Computed properties of B2Al2N3As (Cmm2)

This crystal was built from Ga2Al2N3P (Cmm2; itself made from AlN by substitution) by replacing P by As, then replacing Ga by B.

Structure relaxed by r2SCAN in our DFT code. Also run on that structure: RPA@r2SCAN (VASP). Relaxed separately: the machine-learned potential MACE-MPA-0.

Computing times, on virtual CPUs of a shared Intel Xeon server
Method | k-points | One run
r2SCAN (our DFT code) | 7×7×8 | 87 s on 1 CPU
r2SCAN (VASP) | 7×7×8 | not given
r2SCAN+D4 (our DFT code) | 7×7×8 | 54 s on 1 CPU
MS1 (VASP) | 7×7×8 | not given
HISS (our DFT code) | 7×7×8 | 2.5 min on 2 CPUs
HSE06 (our DFT code) | 7×7×8 | 2.5 min on 2 CPUs
RPA@r2SCAN (VASP) | n/a | not given
MACE-MPA-0 | n/a | under 1 s on 1 CPU
One run is the wall time to compute the 8-atom cell from scratch, at fixed geometry with those k-points, plus any analysis of its bands, orbitals and charges, which differs between methods. The RPA's time for a cell covers about twenty starts of its program, on the primitive cell and several k-meshes, which count as one run.

A machine-learned potential finds that this structure, once disturbed, distorts and gains at least 308 meV per atom. The RPA's numerical error is about 5 meV per atom in a crystal with a clear gap and 15 in one without, or at times three times that, so it doesn't resolve smaller differences. The density of states is a broadened average over interpolated bands, and can be 20% or more from the value at the Fermi level itself.

data_B2Al2N3As
_symmetry_space_group_name_H-M 'Cmm2'
_symmetry_Int_Tables_number 35
_cell_length_a 6.056
_cell_length_b 6.086
_cell_length_c 4.482
_cell_angle_alpha 90
_cell_angle_beta 90
_cell_angle_gamma 90
loop_
_atom_site_label
_atom_site_fract_x
_atom_site_fract_y
_atom_site_fract_z
N1 0.25 0.25 0.7785
N2 0 0.5 0.1884
Al1 0 0.273 0.5348
As1 0 0 0.2095
B1 0.281 0 0.9877

Property | r2SCAN | RPA@r2SCAN | MACE-MPA-0
Formation energy (eV/atom) | −0.410 | −0.383 | −0.348
Volume per atom (Å³) | 10.32 | n/a | 10.55
Density of states at E_F (states/eV per atom) | 0.07 | n/a | n/a
Highest phonon at Γ (cm⁻¹) | 893 | n/a | 764

It has no band gap in r2SCAN, and the states at the Fermi level are mainly N p and As p. Local-orbital LDA in the program CP2K disagrees on the formation energy, giving −0.604 eV/atom.

At 0 K, r2SCAN finds it unstable, with imaginary vibration at the zone centre (down to 414i cm⁻¹).